Relaxed structures: AgNCO

In AgNCO, one N atom in 12 was replaced by B or As. All runs used one cell of 48 atoms, in which the atoms and the lattice relaxed.

B substituting for N in AgNCO (R-3), 1 in 12, spin-polarized, relaxed in HSE06:
48
Lattice="8.023 -4.6876 3.892 -7.9923 -4.665 3.8603 0.0063 -9.334 -3.8537" pbc="T T T"
N -2.411 -11.927 -1.306
N 3.467 -10.151 -1.309
N -1.014 -5.913 -1.301
B -3.544 -8.522 -0.747
N 1.038 -12.757 -0.614
N 2.452 -6.733 -0.593
O -2.714 -12.286 -0.183
O 3.937 -10.228 -0.189
O -1.184 -5.477 -0.178
Ag -5.203 -13.257 -0.053
Ag -0.75 -2.809 -0.07
Ag 5.973 -11.95 -0.013
C 0.89 -12.318 0.459
C 2.138 -7.066 0.482
C -2.978 -8.647 0.599
C -4.976 -14.743 1.476
C 7.167 -11.018 1.51
C -2.133 -2.245 1.469
O -4.057 -5.575 1.697
O -1.15 -14.77 1.771
O 5.302 -7.7 1.778
Ag -0.675 -12.169 1.924
Ag 2.113 -11.368 1.95
Ag 2.762 -8.541 1.916
Ag -2.043 -7.348 1.94
O 4.038 -13.081 2.004
Ag -2.708 -10.119 2.047
Ag 0.726 -6.472 1.988
O -5.212 -11.051 2.148
O 1.188 -3.882 2.123
C 2.168 -16.457 2.426
C -7.119 -7.671 2.392
C 5.017 -3.938 2.431
C 3.017 -10.054 3.411
C -0.881 -6.315 3.425
C -2.077 -11.629 3.455
Ag -5.941 -6.734 3.927
Ag 0.783 -15.875 3.956
Ag 5.229 -5.431 3.961
O 1.285 -13.253 4.106
O -3.949 -8.461 4.119
O 2.745 -6.408 4.08
N -2.376 -11.99 4.526
N 3.482 -10.152 4.479
N -1.014 -5.885 4.503
N 1.09 -12.796 5.217
N -3.454 -8.533 5.228
N 2.446 -6.774 5.201

As substituting for N in AgNCO (R-3), 1 in 12, relaxed in HSE06:
48
Lattice="7.9192 -4.7449 3.8686 -7.9672 -4.8517 3.8563 -0.0578 -9.5852 -3.8491" pbc="T T T"
N -2.492 -12.344 -1.334
N 3.306 -10.415 -1.338
N -1.041 -6.004 -1.285
N 0.921 -13.068 -0.669
N 2.396 -6.878 -0.589
As -3.855 -8.724 -0.452
O -2.793 -12.785 -0.243
O 3.745 -10.511 -0.209
O -1.14 -5.495 -0.187
Ag -0.745 -2.887 -0.081
Ag -5.294 -13.63 -0.044
Ag 5.736 -12.295 0.118
C 0.784 -12.604 0.394
C 2.077 -7.196 0.49
C -2.52 -9.02 0.623
C -5.084 -15.173 1.432
C 6.969 -11.244 1.528
C -2.143 -2.333 1.465
O -4.155 -5.709 1.674
O -1.183 -15.119 1.811
O 3.929 -13.382 1.769
Ag 1.976 -11.504 1.792
O 5.192 -7.92 1.799
Ag -0.718 -12.593 1.94
Ag 2.665 -8.685 1.929
Ag -2.674 -10.538 2.039
Ag -2.011 -7.553 2.015
Ag 0.666 -6.549 1.972
O -5.236 -11.396 2.148
O 1.122 -3.965 2.07
C -7.092 -7.918 2.348
C 1.979 -16.872 2.414
C 4.966 -4.023 2.451
C 2.873 -10.305 3.337
C -2.155 -12.062 3.463
C -0.917 -6.411 3.452
Ag -5.928 -6.914 3.844
Ag 0.547 -16.327 3.908
O 1.116 -13.613 4.045
Ag 5.154 -5.538 3.97
O -3.861 -8.628 4.096
O 2.663 -6.622 4.061
N 3.308 -10.371 4.423
N -2.458 -12.409 4.536
N -1.018 -5.984 4.534
N 0.964 -13.13 5.154
N -3.424 -8.753 5.225
N 2.342 -6.961 5.183

As substituting for N in AgNCO (R-3), 1 in 12, relaxed in PBEsol:
48
Lattice="7.6228 -4.6062 3.7323 -7.7077 -4.6905 3.8218 -0.0192 -9.34 -3.8303" pbc="T T T"
N -2.382 -12.061 -1.303
N 3.246 -10.135 -1.339
N -0.969 -5.822 -1.224
N 0.942 -12.76 -0.736
As -3.813 -8.49 -0.587
N 2.309 -6.636 -0.649
O -2.679 -12.512 -0.207
O 3.701 -10.209 -0.209
Ag -5.148 -13.263 -0.07
O -1.089 -5.303 -0.124
Ag -0.732 -2.783 -0.084
Ag 5.609 -11.993 0.052
C 0.789 -12.285 0.339
C 1.98 -6.993 0.433
C -2.468 -8.715 0.528
C -4.905 -14.749 1.385
C 6.767 -10.935 1.443
O 3.836 -13.058 1.452
C -2.074 -2.287 1.462
Ag 1.948 -11.216 1.734
O 4.995 -7.743 1.715
O -3.904 -5.545 1.717
O -1.167 -14.669 1.77
Ag -0.682 -12.196 1.84
Ag 2.508 -8.469 1.831
Ag -2.573 -10.203 1.914
Ag 0.598 -6.417 1.908
Ag -1.998 -7.363 1.973
O 1.127 -3.906 1.985
O -5.059 -10.954 2.06
C 1.922 -16.374 2.287
C -6.882 -7.675 2.32
C 4.83 -3.896 2.353
C 2.796 -10.007 3.233
C -2.095 -11.694 3.329
C -0.91 -6.247 3.388
Ag 0.545 -15.857 3.784
Ag -5.775 -6.67 3.788
O 0.982 -13.275 3.869
O 2.562 -6.373 3.888
Ag 5.003 -5.367 3.86
O -3.783 -8.324 3.956
N 3.247 -10.061 4.332
N -2.399 -12.056 4.416
N -1.023 -5.797 4.478
N 0.85 -12.774 4.98
N 2.245 -6.71 5.017
N -3.328 -8.453 5.086
